Relaxed structures: LiMgPtSn

In LiMgPtSn, every Pt atom was replaced by Cu, Pd or Ir. Each began in the structure of LiMgPtSn, and the atoms and the lattice relaxed within its symmetry.

LiMgPtSn (F-43m), relaxed in OFR2 (VASP):
{"group": "F-43m", "cell": {"a": 6.406}, "sites": [["Li", "4a", 0, 0, 0], ["Mg", "4c", 0.25, 0.25, 0.25], ["Pt", "4b", 0, 0, 0.5], ["Sn", "4d", 0.25, 0.25, 0.75]]}

LiMgPtSn (F-43m), relaxed in revTPSS (VASP):
{"group": "F-43m", "cell": {"a": 6.415}, "sites": [["Li", "4a", 0, 0, 0], ["Mg", "4c", 0.25, 0.25, 0.25], ["Pt", "4b", 0, 0, 0.5], ["Sn", "4d", 0.25, 0.25, 0.75]]}

LiMgPtSn (F-43m), relaxed in HSE06 (our DFT code):
{"group": "F-43m", "cell": {"a": 6.432}, "sites": [["Li", "4a", 0, 0, 0], ["Mg", "4c", 0.25, 0.25, 0.25], ["Pt", "4b", 0, 0, 0.5], ["Sn", "4d", 0.25, 0.25, 0.75]]}

LiMgPtSn (F-43m), relaxed in HISS (our DFT code):
{"group": "F-43m", "cell": {"a": 6.414}, "sites": [["Li", "4a", 0, 0, 0], ["Mg", "4c", 0.25, 0.25, 0.25], ["Pt", "4b", 0, 0, 0.5], ["Sn", "4d", 0.25, 0.25, 0.75]]}

LiMgCuSn (F-43m), relaxed in PBEsol (our DFT code):
{"group": "F-43m", "cell": {"a": 6.389}, "sites": [["Cu", "4b", 0, 0, 0.5], ["Li", "4a", 0, 0, 0], ["Mg", "4c", 0.25, 0.25, 0.25], ["Sn", "4d", 0.25, 0.25, 0.75]]}

LiMgCuSn (F-43m), relaxed in LDA (GPAW):
{"group": "F-43m", "cell": {"a": 6.302}, "sites": [["Cu", "4b", 0, 0, 0.5], ["Li", "4a", 0, 0, 0], ["Mg", "4c", 0.25, 0.25, 0.25], ["Sn", "4d", 0.25, 0.25, 0.75]]}

LiMgCuSn (F-43m), relaxed in OFR2 (VASP):
{"group": "F-43m", "cell": {"a": 6.377}, "sites": [["Cu", "4b", 0, 0, 0.5], ["Li", "4a", 0, 0, 0], ["Mg", "4c", 0.25, 0.25, 0.25], ["Sn", "4d", 0.25, 0.25, 0.75]]}

LiMgCuSn (F-43m), relaxed in revTPSS (VASP):
{"group": "F-43m", "cell": {"a": 6.38}, "sites": [["Cu", "4b", 0, 0, 0.5], ["Li", "4a", 0, 0, 0], ["Mg", "4c", 0.25, 0.25, 0.25], ["Sn", "4d", 0.25, 0.25, 0.75]]}

LiMgCuSn (F-43m), relaxed in HSE06 (our DFT code):
{"group": "F-43m", "cell": {"a": 6.451}, "sites": [["Cu", "4b", 0, 0, 0.5], ["Li", "4a", 0, 0, 0], ["Mg", "4c", 0.25, 0.25, 0.25], ["Sn", "4d", 0.25, 0.25, 0.75]]}

LiMgCuSn (F-43m), relaxed in HISS (our DFT code):
{"group": "F-43m", "cell": {"a": 6.437}, "sites": [["Cu", "4b", 0, 0, 0.5], ["Li", "4a", 0, 0, 0], ["Mg", "4c", 0.25, 0.25, 0.25], ["Sn", "4d", 0.25, 0.25, 0.75]]}

LiMgPdSn (F-43m), relaxed in OFR2 (VASP):
{"group": "F-43m", "cell": {"a": 6.422}, "sites": [["Li", "4a", 0, 0, 0], ["Mg", "4c", 0.25, 0.25, 0.25], ["Pd", "4b", 0, 0, 0.5], ["Sn", "4d", 0.25, 0.25, 0.75]]}

LiMgPdSn (F-43m), relaxed in revTPSS (VASP):
{"group": "F-43m", "cell": {"a": 6.428}, "sites": [["Li", "4a", 0, 0, 0], ["Mg", "4c", 0.25, 0.25, 0.25], ["Pd", "4b", 0, 0, 0.5], ["Sn", "4d", 0.25, 0.25, 0.75]]}

LiMgPdSn (F-43m), relaxed in HSE06 (our DFT code):
{"group": "F-43m", "cell": {"a": 6.46}, "sites": [["Li", "4a", 0, 0, 0], ["Mg", "4c", 0.25, 0.25, 0.25], ["Pd", "4b", 0, 0, 0.5], ["Sn", "4d", 0.25, 0.25, 0.75]]}

LiMgPdSn (F-43m), relaxed in HISS (our DFT code):
{"group": "F-43m", "cell": {"a": 6.45}, "sites": [["Li", "4a", 0, 0, 0], ["Mg", "4c", 0.25, 0.25, 0.25], ["Pd", "4b", 0, 0, 0.5], ["Sn", "4d", 0.25, 0.25, 0.75]]}

LiMgIrSn (F-43m), relaxed in PBEsol (our DFT code):
{"group": "F-43m", "cell": {"a": 6.354}, "sites": [["Ir", "4b", 0, 0, 0.5], ["Li", "4a", 0, 0, 0], ["Mg", "4c", 0.25, 0.25, 0.25], ["Sn", "4d", 0.25, 0.25, 0.75]]}

LiMgIrSn (F-43m), relaxed in LDA (GPAW):
{"group": "F-43m", "cell": {"a": 6.289}, "sites": [["Ir", "4b", 0, 0, 0.5], ["Li", "4a", 0, 0, 0], ["Mg", "4c", 0.25, 0.25, 0.25], ["Sn", "4d", 0.25, 0.25, 0.75]]}

LiMgIrSn (F-43m), relaxed in OFR2 (VASP):
{"group": "F-43m", "cell": {"a": 6.348}, "sites": [["Ir", "4b", 0, 0, 0.5], ["Li", "4a", 0, 0, 0], ["Mg", "4c", 0.25, 0.25, 0.25], ["Sn", "4d", 0.25, 0.25, 0.75]]}

LiMgIrSn (F-43m), relaxed in revTPSS (VASP):
{"group": "F-43m", "cell": {"a": 6.353}, "sites": [["Ir", "4b", 0, 0, 0.5], ["Li", "4a", 0, 0, 0], ["Mg", "4c", 0.25, 0.25, 0.25], ["Sn", "4d", 0.25, 0.25, 0.75]]}

LiMgIrSn (F-43m), relaxed in HSE06 (our DFT code):
{"group": "F-43m", "cell": {"a": 6.359}, "sites": [["Ir", "4b", 0, 0, 0.5], ["Li", "4a", 0, 0, 0], ["Mg", "4c", 0.25, 0.25, 0.25], ["Sn", "4d", 0.25, 0.25, 0.75]]}

LiMgIrSn (F-43m), relaxed in HISS (our DFT code):
{"group": "F-43m", "cell": {"a": 6.339}, "sites": [["Ir", "4b", 0, 0, 0.5], ["Li", "4a", 0, 0, 0], ["Mg", "4c", 0.25, 0.25, 0.25], ["Sn", "4d", 0.25, 0.25, 0.75]]}

LiMgCuSn (F-43m), held on the lattice of LiMgPtSn, relaxed in r2SCAN (our DFT code):
{"group": "F-43m", "cell": {"a": 6.438}, "sites": [["Cu", "4b", 0, 0, 0.5], ["Li", "4a", 0, 0, 0], ["Mg", "4c", 0.25, 0.25, 0.25], ["Sn", "4d", 0.25, 0.25, 0.75]]}

LiMgCuSn (F-43m), held on the lattice of LiMgPtSn, relaxed in PBEsol (our DFT code):
{"group": "F-43m", "cell": {"a": 6.417}, "sites": [["Cu", "4b", 0, 0, 0.5], ["Li", "4a", 0, 0, 0], ["Mg", "4c", 0.25, 0.25, 0.25], ["Sn", "4d", 0.25, 0.25, 0.75]]}

LiMgCuSn (F-43m), held on the lattice of LiMgPtSn, relaxed in LDA (GPAW):
{"group": "F-43m", "cell": {"a": 6.351}, "sites": [["Cu", "4b", 0, 0, 0.5], ["Li", "4a", 0, 0, 0], ["Mg", "4c", 0.25, 0.25, 0.25], ["Sn", "4d", 0.25, 0.25, 0.75]]}

LiMgCuSn (F-43m), held on the lattice of LiMgPtSn, relaxed in OFR2 (VASP):
{"group": "F-43m", "cell": {"a": 6.407}, "sites": [["Cu", "4b", 0, 0, 0.5], ["Li", "4a", 0, 0, 0], ["Mg", "4c", 0.25, 0.25, 0.25], ["Sn", "4d", 0.25, 0.25, 0.75]]}

LiMgCuSn (F-43m), held on the lattice of LiMgPtSn, relaxed in revTPSS (VASP):
{"group": "F-43m", "cell": {"a": 6.415}, "sites": [["Cu", "4b", 0, 0, 0.5], ["Li", "4a", 0, 0, 0], ["Mg", "4c", 0.25, 0.25, 0.25], ["Sn", "4d", 0.25, 0.25, 0.75]]}

LiMgCuSn (F-43m), held on the lattice of LiMgPtSn, relaxed in HSE06 (our DFT code):
{"group": "F-43m", "cell": {"a": 6.432}, "sites": [["Cu", "4b", 0, 0, 0.5], ["Li", "4a", 0, 0, 0], ["Mg", "4c", 0.25, 0.25, 0.25], ["Sn", "4d", 0.25, 0.25, 0.75]]}

LiMgCuSn (F-43m), held on the lattice of LiMgPtSn, relaxed in HISS (our DFT code):
{"group": "F-43m", "cell": {"a": 6.415}, "sites": [["Cu", "4b", 0, 0, 0.5], ["Li", "4a", 0, 0, 0], ["Mg", "4c", 0.25, 0.25, 0.25], ["Sn", "4d", 0.25, 0.25, 0.75]]}
